Computed properties of Zn2Cd4SeTe5 (P3m1)

This crystal was built from Mg2Cd4SeTe5 (P3m1; itself made from CdTe by substitution) by replacing Mg by Zn.

How was it computed?
Our DFT code relaxed the cell in r2SCAN, with our DFT code's soft PAW datasets, plane waves to 500 eV, Gaussian smearing of 0.02 eV. A copy was also relaxed with the hybrid HSE06 (our DFT code) and PBEsol (our DFT code).

Computing times, on virtual CPUs of a shared Intel Xeon server
Method | k-points | One run
r2SCAN (our DFT code) | 6×6×1 | 91 s on 2 CPUs
PBEsol (our DFT code) | 6×6×1 | 86 s on 1 CPU
r2SCAN+rVV10+SOC (our DFT code) | 6×6×1 | 4 min on 4 CPUs
HSE06 (our DFT code) | 4×4×1 | 2 min on 4 CPUs
revPBE0 (VASP) | 4×4×1 | not given
One run is the wall time to compute the 12-atom cell from scratch, at fixed geometry with those k-points, plus any analysis of its bands, orbitals and charges, which differs between methods. Semilocal runs correct the energies, forces and stresses of HSE06 (our DFT code) and revPBE0 (VASP) for a coarse k-mesh, and a single run's time leaves them out.

Spin-orbit coupling is left out of the properties listed below, though the crystal holds Te. The HSE06 k-mesh is coarse, which can put its gap about 0.05 eV off.

Where are the atoms?
The crystal is trigonal (P3m1). Its primitive cell in POSCAR format:
Zn2Cd4SeTe5
1.0
4.4767 0 0
-2.2383 3.8769 0
0 0 22.0338
Zn Se Cd Te
2 1 4 5
Direct
0.6667 0.3333 0.8288
0.3333 0.6667 0.1624
0.6667 0.3333 0.7174
0 0 0.9936
0.3333 0.6667 0.6813
0 0 0.504
0.6667 0.3333 0.3271
0 0 0.8654
0.3333 0.6667 0.5528
0 0 0.3761
0.6667 0.3333 0.1989
0.3333 0.6667 0.0423

What is known of its stability?
At 0 K, r2SCAN finds no imaginary vibration at the zone centre.

What does the calculation predict?
Property | r2SCAN | HSE06 | PBEsol
Band gap (eV) | 0.96 | 1.35 | 0.46
Formation energy (eV/atom) | −0.582 | −0.621 | −0.404
Volume per atom (Å³) | 31.87 | 32.09 | 30.98
Bulk modulus (GPa) | n/a | n/a | 45
Harmonic-mean electron mass (m_e) | 0.101 | 0.112 | 0.059
Harmonic-mean hole mass (m_e) | 0.25 | 0.26 | 0.16

In r2SCAN the gap is direct; the valence edge is mainly Te p. revPBE0 typically makes a semiconductor's gap 0.6 eV too wide. The hybrid revPBE0 in the program VASP disagrees on the band gap, giving 2.03 eV.